Crystal record: VW2C2 (Immm)

This crystal was derived from ZrNb2C2 (Immm) by replacing Zr by Ti, then replacing Nb by W, then replacing Ti by V.

We optimised the atoms and lattice with plane-wave r2SCAN, keeping the symmetry. For comparison we relaxed it with the hybrid HSE06, PBEsol and the hybrid HSE12s+SOC.

Computing times, on virtual CPUs of a shared AMD EPYC server
Method | k-points | One run
r2SCAN | 14×14×14 | 98 s on 1 CPU
PBEsol | 14×14×14 | 72 s on 1 CPU
HSE06 | 11×11×11 | 32 s on 8 CPUs
HSE12s+SOC | 11×11×11 | 2.3 min on 16 CPUs
PBEsol+DMFT (w2dynamics) | 12×12×12 | not given
One run is the wall time to compute the 5-atom cell from scratch, at fixed geometry with those k-points, plus any analysis of its bands, orbitals and charges, which differs between methods. DMFT's k-points and times are for primitive cells, which can have fewer atoms, and one run covers its bands and all the iterations of its loop.

The formation energy's elemental references include diamond-cubic C. HSE06 tends to make a metal's bands too wide and its moments too large, so a GGA is often nearer to measurement. HSE12s+SOC tends to make a metal's bands too wide and its moments too large, so a GGA is often nearer to measurement. HSE12s is a refit of the screened hybrid HSE06, with more exact exchange of half the range. The density of states is a broadened average over interpolated bands, and can be 20% or more from the value at the Fermi level itself.

The crystal is orthorhombic (Immm). Its primitive cell in POSCAR format:
VW2C2
1.0
-2.9499 0 0
0 4.2815 0
1.475 -2.1407 -4.4081
C V W
2 1 2
Direct
0.3371 0.8371 0.6743
0.6629 0.1629 0.3257
0 0 0
0.6659 0.6659 0.3317
0.3341 0.3341 0.6683

Formation energy (eV/atom): r2SCAN gives −0.199, HSE06 gives −0.194, PBEsol gives −0.220
Volume per atom (Å³): r2SCAN gives 11.13, HSE06 gives 10.98, PBEsol gives 10.98, HSE12s+SOC gives 10.91
Bulk modulus (GPa): PBEsol gives 306
Density of states at E_F (states/eV per atom): r2SCAN gives 0.42, HSE06 gives 0.30, PBEsol gives 0.45, HSE12s+SOC gives 0.32
Shear modulus (GPa): PBEsol gives 171
Debye temperature from elasticity (K): PBEsol gives 533
Highest phonon at Γ (cm⁻¹): r2SCAN gives 700, HSE06 gives 733, PBEsol gives 716

It has no band gap in r2SCAN, and the states at the Fermi level are mainly W d and V d. It has none in HSE06 or HSE12s+SOC either. The machine-learned potential SevenNet-l3i5 disagrees on the shear modulus, giving 74 GPa. Dynamical mean-field theory (PBEsol+DMFT in w2dynamics; U = 4.9 eV and J = 0.64 eV on V d) describes the paramagnet at 600 K. Such results depend on U and J. The paramagnet is a Fermi liquid. It has a mass enhancement of 1.1 and no large unscreened d moment.

At 0 K, r2SCAN finds no imaginary vibration at the zone centre, though the machine-learned potential SevenNet-l3i5 finds it unstable, with imaginary vibration in a supercell of 80 atoms (down to 49i cm⁻¹).